Relaxed structures: Ti2Ir2Co2ZnAl

In Ti2Ir2Co2ZnAl, every Ir atom was replaced by Cu, Ru, Rh or Pd. Each began in the structure of Ti2Ir2Co2ZnAl, and the atoms and the lattice relaxed within its symmetry.

Ti2Ir2Co2ZnAl (P-4m2), spin-polarized, relaxed in PBEsol:
{"group": "P-4m2", "cell": {"a": 4.196, "c": 5.926}, "sites": [["Al", "1d", 0, 0, 0.5], ["Co", "2g", 0, 0.5, 0.2505], ["Ir", "2g", 0, 0.5, 0.7456], ["Ti", "1a", 0, 0, 0], ["Ti", "1c", 0.5, 0.5, 0.5], ["Zn", "1b", 0.5, 0.5, 0]]}

Ti2Ir2Co2ZnAl (P-4m2), spin-polarized, relaxed in r2SCAN+rVV10:
{"group": "P-4m2", "cell": {"a": 4.217, "c": 5.953}, "sites": [["Al", "1d", 0, 0, 0.5], ["Co", "2g", 0, 0.5, 0.2497], ["Ir", "2g", 0, 0.5, 0.7449], ["Ti", "1a", 0, 0, 0], ["Ti", "1c", 0.5, 0.5, 0.5], ["Zn", "1b", 0.5, 0.5, 0]]}

Ti2Cu2Co2ZnAl (P-4m2), relaxed in PBEsol:
{"group": "P-4m2", "cell": {"a": 4.13, "c": 5.845}, "sites": [["Al", "1d", 0, 0, 0.5], ["Co", "2g", 0, 0.5, 0.2561], ["Cu", "2g", 0, 0.5, 0.7527], ["Ti", "1a", 0, 0, 0], ["Ti", "1c", 0.5, 0.5, 0.5], ["Zn", "1b", 0.5, 0.5, 0]]}

Ti2Cu2Co2ZnAl (P-4m2), relaxed in r2SCAN+rVV10:
{"group": "P-4m2", "cell": {"a": 4.135, "c": 5.85}, "sites": [["Al", "1d", 0, 0, 0.5], ["Co", "2g", 0, 0.5, 0.2559], ["Cu", "2g", 0, 0.5, 0.7526], ["Ti", "1a", 0, 0, 0], ["Ti", "1c", 0.5, 0.5, 0.5], ["Zn", "1b", 0.5, 0.5, 0]]}

Ti2Ru2Co2ZnAl (P-4m2), relaxed in PBEsol:
{"group": "P-4m2", "cell": {"a": 4.163, "c": 5.9}, "sites": [["Al", "1d", 0, 0, 0.5], ["Co", "2g", 0, 0.5, 0.2523], ["Ru", "2g", 0, 0.5, 0.747], ["Ti", "1a", 0, 0, 0], ["Ti", "1c", 0.5, 0.5, 0.5], ["Zn", "1b", 0.5, 0.5, 0]]}

Ti2Ru2Co2ZnAl (P-4m2), relaxed in r2SCAN+rVV10:
{"group": "P-4m2", "cell": {"a": 4.172, "c": 5.908}, "sites": [["Al", "1d", 0, 0, 0.5], ["Co", "2g", 0, 0.5, 0.2522], ["Ru", "2g", 0, 0.5, 0.7469], ["Ti", "1a", 0, 0, 0], ["Ti", "1c", 0.5, 0.5, 0.5], ["Zn", "1b", 0.5, 0.5, 0]]}

Ti2Rh2Co2ZnAl (P-4m2), relaxed in PBEsol:
{"group": "P-4m2", "cell": {"a": 4.167, "c": 5.908}, "sites": [["Al", "1d", 0, 0, 0.5], ["Co", "2g", 0, 0.5, 0.2521], ["Rh", "2g", 0, 0.5, 0.7466], ["Ti", "1a", 0, 0, 0], ["Ti", "1c", 0.5, 0.5, 0.5], ["Zn", "1b", 0.5, 0.5, 0]]}

Ti2Rh2Co2ZnAl (P-4m2), relaxed in r2SCAN+rVV10:
{"group": "P-4m2", "cell": {"a": 4.175, "c": 5.912}, "sites": [["Al", "1d", 0, 0, 0.5], ["Co", "2g", 0, 0.5, 0.2519], ["Rh", "2g", 0, 0.5, 0.7464], ["Ti", "1a", 0, 0, 0], ["Ti", "1c", 0.5, 0.5, 0.5], ["Zn", "1b", 0.5, 0.5, 0]]}

Ti2Pd2Co2ZnAl (P-4m2), relaxed in PBEsol:
{"group": "P-4m2", "cell": {"a": 3.92, "c": 6.864}, "sites": [["Al", "1d", 0, 0, 0.5], ["Co", "2g", 0, 0.5, 0.256], ["Pd", "2g", 0, 0.5, 0.7499], ["Ti", "1a", 0, 0, 0], ["Ti", "1c", 0.5, 0.5, 0.5], ["Zn", "1b", 0.5, 0.5, 0]]}

Ti2Pd2Co2ZnAl (P-4m2), relaxed in r2SCAN+rVV10:
{"group": "P-4m2", "cell": {"a": 3.942, "c": 6.825}, "sites": [["Al", "1d", 0, 0, 0.5], ["Co", "2g", 0, 0.5, 0.2564], ["Pd", "2g", 0, 0.5, 0.7498], ["Ti", "1a", 0, 0, 0], ["Ti", "1c", 0.5, 0.5, 0.5], ["Zn", "1b", 0.5, 0.5, 0]]}

Ti2Cu2Co2ZnAl (P-4m2), held on the lattice of Ti2Ir2Co2ZnAl, relaxed in r2SCAN:
{"group": "P-4m2", "cell": {"a": 4.229, "c": 5.972}, "sites": [["Al", "1d", 0, 0, 0.5], ["Co", "2g", 0, 0.5, 0.2568], ["Cu", "2g", 0, 0.5, 0.7523], ["Ti", "1a", 0, 0, 0], ["Ti", "1c", 0.5, 0.5, 0.5], ["Zn", "1b", 0.5, 0.5, 0]]}

Ti2Cu2Co2ZnAl (P-4m2), held on the lattice of Ti2Ir2Co2ZnAl, relaxed in PBEsol:
{"group": "P-4m2", "cell": {"a": 4.196, "c": 5.926}, "sites": [["Al", "1d", 0, 0, 0.5], ["Co", "2g", 0, 0.5, 0.2565], ["Cu", "2g", 0, 0.5, 0.7527], ["Ti", "1a", 0, 0, 0], ["Ti", "1c", 0.5, 0.5, 0.5], ["Zn", "1b", 0.5, 0.5, 0]]}

Ti2Cu2Co2ZnAl (P-4m2), held on the lattice of Ti2Ir2Co2ZnAl, relaxed in r2SCAN+rVV10:
{"group": "P-4m2", "cell": {"a": 4.217, "c": 5.953}, "sites": [["Al", "1d", 0, 0, 0.5], ["Co", "2g", 0, 0.5, 0.2564], ["Cu", "2g", 0, 0.5, 0.7525], ["Ti", "1a", 0, 0, 0], ["Ti", "1c", 0.5, 0.5, 0.5], ["Zn", "1b", 0.5, 0.5, 0]]}
